Relaxed structures: ZnO2

Films of ZnO2 with (110) faces were cut to different thicknesses. Each has the bulk's composition, and bare surfaces. The in-plane lattice was held at the bulk's, and all atoms relaxed.

The (110) surface of ZnO2 (Pa-3), 3.4 Å film, relaxed in HSE06 (VASP):
12
Lattice="4.8964 0 0 0 6.9245 0 0 0 15.9364" pbc="T T F"
O 4.316 1.656 6.393
O 4.36 4.755 7.124
O 0.513 5.775 7.114
Zn 2.578 1.652 7.323
O 0.462 1.702 7.455
Zn 2.458 5.27 7.543
Zn 0.01 3.386 8.394
O 2.911 0.029 8.481
Zn 0.13 0.08 8.614
O 2.962 2.88 8.822
O 1.912 3.901 8.812
O 1.868 0.076 9.543

The (110) surface of ZnO2 (Pa-3), 3.4 Å film, relaxed in PBEsol (GPAW):
12
Lattice="4.8687 0 0 0 6.8854 0 0 0 15.9364" pbc="T T F"
O 4.293 1.643 6.38
O 4.322 4.713 7.097
O 0.505 5.758 7.099
Zn 2.577 1.65 7.315
O 0.473 1.69 7.451
Zn 2.437 5.236 7.549
Zn 0.002 3.371 8.387
O 2.908 0.031 8.486
Zn 0.142 0.071 8.621
O 2.939 2.848 8.837
O 1.887 3.893 8.839
O 1.859 0.079 9.557

The (110) surface of ZnO2 (Pa-3), 3.4 Å film, relaxed in r2SCAN (VASP):
12
Lattice="4.8821 0 0 0 6.9044 0 0 0 15.9364" pbc="T T F"
O 4.292 1.661 6.392
O 4.334 4.719 7.107
O 0.523 5.768 7.087
Zn 2.571 1.66 7.335
O 0.478 1.702 7.473
Zn 2.448 5.247 7.528
Zn 0.007 3.384 8.408
O 2.919 0.024 8.464
Zn 0.13 0.066 8.601
O 2.964 2.863 8.849
O 1.893 3.911 8.829
O 1.851 0.065 9.545

The (110) surface of ZnO2 (Pa-3), 5.2 Å film, relaxed in HSE06 (VASP):
18
Lattice="4.8964 0 0 0 6.9245 0 0 0 17.6606" pbc="T T F"
O 4.303 1.748 6.46
Zn 2.476 1.74 7.184
O 4.404 4.671 7.18
O 0.512 5.741 7.212
Zn 2.488 5.25 7.251
O 0.425 1.779 7.54
O 2.863 0.039 8.233
Zn 0 0 8.83
Zn 0 3.462 8.83
O 2.024 4.047 8.804
O 2.872 2.877 8.856
O 2.033 6.886 9.428
O 4.472 5.146 10.121
O 4.385 1.184 10.448
Zn 2.409 1.674 10.41
O 0.492 2.254 10.481
Zn 2.421 5.185 10.476
O 0.593 5.176 11.2

The (110) surface of ZnO2 (Pa-3), 5.2 Å film, relaxed in PBEsol (GPAW):
18
Lattice="4.8687 0 0 0 6.8854 0 0 0 17.6606" pbc="T T F"
O 4.275 1.737 6.463
Zn 2.46 1.747 7.192
O 4.386 4.628 7.175
O 0.515 5.72 7.22
Zn 2.484 5.223 7.252
O 0.421 1.77 7.552
O 2.852 0.051 8.215
Zn 0 0 8.83
Zn 0 3.443 8.83
O 2.003 4.035 8.796
O 2.866 2.851 8.865
O 2.016 6.835 9.445
O 4.447 5.116 10.108
O 4.354 1.165 10.441
Zn 2.385 1.663 10.408
O 0.483 2.258 10.485
Zn 2.408 5.138 10.469
O 0.593 5.149 11.198

The (110) surface of ZnO2 (Pa-3), 5.2 Å film, relaxed in r2SCAN (VASP):
18
Lattice="4.8821 0 0 0 6.9044 0 0 0 17.6606" pbc="T T F"
O 4.278 1.74 6.459
Zn 2.462 1.751 7.196
O 4.388 4.642 7.173
Zn 2.489 5.242 7.243
O 0.525 5.742 7.217
O 0.433 1.778 7.561
O 2.866 0.05 8.214
Zn 0 0 8.83
Zn 0 3.452 8.83
O 2.005 4.049 8.789
O 2.877 2.855 8.871
O 2.016 6.854 9.447
O 4.45 5.127 10.1
O 4.357 1.163 10.444
Zn 2.393 1.662 10.418
O 0.494 2.262 10.488
Zn 2.42 5.153 10.465
O 0.604 5.164 11.202

The (110) surface of ZnO2 (Pa-3), 6.9 Å film, relaxed in HSE06 (VASP):
24
Lattice="4.8964 0 0 0 6.9245 0 0 0 19.3849" pbc="T T F"
O 4.303 1.744 6.469
O 4.4 4.663 7.099
O 0.527 5.718 7.119
Zn 2.505 1.725 7.261
Zn 2.487 5.229 7.332
O 0.431 1.764 7.545
O 2.874 0.024 8.28
Zn 0.064 0.015 8.691
Zn 4.886 3.465 8.679
O 2.857 2.848 8.917
O 2.018 4.036 8.9
O 2.028 6.922 9.469
O 4.476 5.196 9.916
O 4.466 1.157 10.485
O 0.409 2.346 10.468
Zn 2.437 1.729 10.706
Zn 2.512 5.178 10.694
O 0.426 5.169 11.105
O 2.879 3.43 11.84
Zn 0.056 3.468 12.124
Zn 0.038 6.889 12.053
O 1.951 0.53 12.286
O 2.975 6.4 12.265
O 1.855 3.449 12.916

The (110) surface of ZnO2 (Pa-3), 6.9 Å film, relaxed in PBEsol (GPAW):
24
Lattice="4.8687 0 0 0 6.8854 0 0 0 19.3849" pbc="T T F"
O 4.272 1.741 6.475
O 4.376 4.617 7.09
O 0.53 5.697 7.12
Zn 2.49 1.736 7.273
Zn 2.476 5.192 7.349
O 0.431 1.758 7.559
O 2.865 0.032 8.277
Zn 0.069 0.007 8.699
Zn 4.851 3.456 8.688
O 2.843 2.823 8.941
O 1.997 4.027 8.925
O 2.013 6.883 9.487
O 4.448 5.167 9.898
O 0.408 2.341 10.444
O 4.431 1.137 10.46
Zn 2.417 1.708 10.697
Zn 2.503 5.157 10.686
O 0.431 5.133 11.108
O 2.865 3.406 11.825
Zn 0.042 6.857 12.036
Zn 0.055 3.428 12.112
O 1.941 0.547 12.295
O 2.964 6.353 12.265
O 1.837 3.423 12.91

The (110) surface of ZnO2 (Pa-3), 6.9 Å film, relaxed in r2SCAN (VASP):
24
Lattice="4.8821 0 0 0 6.9044 0 0 0 19.3849" pbc="T T F"
O 4.278 1.738 6.464
O 4.378 4.629 7.091
O 0.539 5.714 7.12
Zn 2.49 1.729 7.264
Zn 2.48 5.206 7.334
O 0.442 1.761 7.562
O 2.88 0.026 8.266
Zn 0.07 0.01 8.698
Zn 4.864 3.46 8.683
O 2.856 2.823 8.93
O 2 4.04 8.912
O 2.016 6.9 9.487
O 4.457 5.183 9.898
O 4.442 1.138 10.472
O 0.415 2.355 10.455
Zn 2.423 1.718 10.702
Zn 2.511 5.168 10.687
O 0.439 5.152 11.119
O 2.883 3.418 11.823
Zn 0.049 3.45 12.121
Zn 0.039 6.877 12.051
O 1.937 0.55 12.294
O 2.98 6.369 12.264
O 1.836 3.441 12.921

The (110) surface of ZnO2 (Pa-3), 8.6 Å film, relaxed in HSE06 (VASP):
30
Lattice="4.8964 0 0 0 6.9245 0 0 0 21.1091" pbc="T T F"
O 4.302 1.741 6.463
O 4.403 4.671 7.121
O 0.522 5.734 7.144
Zn 2.483 1.719 7.211
Zn 2.487 5.24 7.28
O 0.417 1.766 7.551
O 2.876 0.031 8.255
Zn 4.881 3.466 8.74
Zn 0.04 0.013 8.754
O 2.008 4.028 8.831
O 2.859 2.852 8.856
O 2.03 0.001 9.44
O 4.473 5.192 9.958
O 4.487 1.123 10.549
Zn 2.448 1.731 10.555
O 0.409 2.339 10.561
Zn 2.448 5.193 10.555
O 0.424 5.194 11.151
O 2.866 3.461 11.669
O 2.038 0.61 12.253
O 2.888 6.359 12.278
Zn 4.857 3.449 12.355
Zn 0.015 6.921 12.369
O 2.021 3.431 12.854
O 4.479 1.697 13.559
Zn 2.41 5.147 13.829
Zn 2.413 1.743 13.899
O 4.375 4.653 13.965
O 0.493 5.716 13.988
O 0.594 1.721 14.647

The (110) surface of ZnO2 (Pa-3), 8.6 Å film, relaxed in PBEsol (GPAW):
30
Lattice="4.8687 0 0 0 6.8854 0 0 0 21.1091" pbc="T T F"
O 4.274 1.739 6.47
O 4.382 4.63 7.121
Zn 2.469 1.727 7.222
O 0.526 5.715 7.154
Zn 2.48 5.209 7.298
O 0.417 1.76 7.568
O 2.871 0.042 8.256
Zn 0.045 0.01 8.768
Zn 4.851 3.453 8.753
O 1.986 4.017 8.847
O 2.85 2.828 8.873
O 2.015 0.002 9.46
O 4.442 5.162 9.95
O 4.459 1.105 10.548
Zn 2.434 1.721 10.555
O 0.41 2.338 10.562
Zn 2.434 5.164 10.555
O 0.426 5.166 11.159
O 2.853 3.441 11.649
O 2.019 0.614 12.236
Zn 4.824 3.432 12.341
O 2.882 6.311 12.262
Zn 0.018 6.875 12.356
O 1.998 3.401 12.854
O 4.451 1.683 13.541
Zn 2.389 5.119 13.811
Zn 2.399 1.716 13.887
O 4.342 4.613 13.955
O 0.486 5.699 13.988
O 0.595 1.704 14.639

The (110) surface of ZnO2 (Pa-3), 8.6 Å film, relaxed in r2SCAN (VASP):
30
Lattice="4.8821 0 0 0 6.9044 0 0 0 21.1091" pbc="T T F"
O 4.271 1.734 6.46
O 4.38 4.64 7.121
Zn 2.462 1.724 7.217
O 0.529 5.732 7.15
Zn 2.478 5.226 7.284
O 0.421 1.762 7.57
O 2.877 0.038 8.245
Zn 4.861 3.457 8.748
Zn 0.037 0.009 8.763
O 1.988 4.031 8.839
O 2.859 2.83 8.866
O 2.012 6.904 9.46
O 4.45 5.176 9.944
O 4.467 1.103 10.549
Zn 2.441 1.726 10.555
O 0.415 2.349 10.56
Zn 2.441 5.178 10.555
O 0.432 5.181 11.165
O 2.87 3.453 11.649
O 2.024 0.623 12.244
Zn 4.846 3.444 12.347
O 2.894 6.325 12.27
Zn 0.021 6.9 12.362
O 2.005 3.414 12.864
O 4.461 1.69 13.539
Zn 2.404 5.131 13.825
Zn 2.42 1.728 13.892
O 4.353 4.624 13.959
O 0.503 5.717 13.988
O 0.612 1.718 14.649
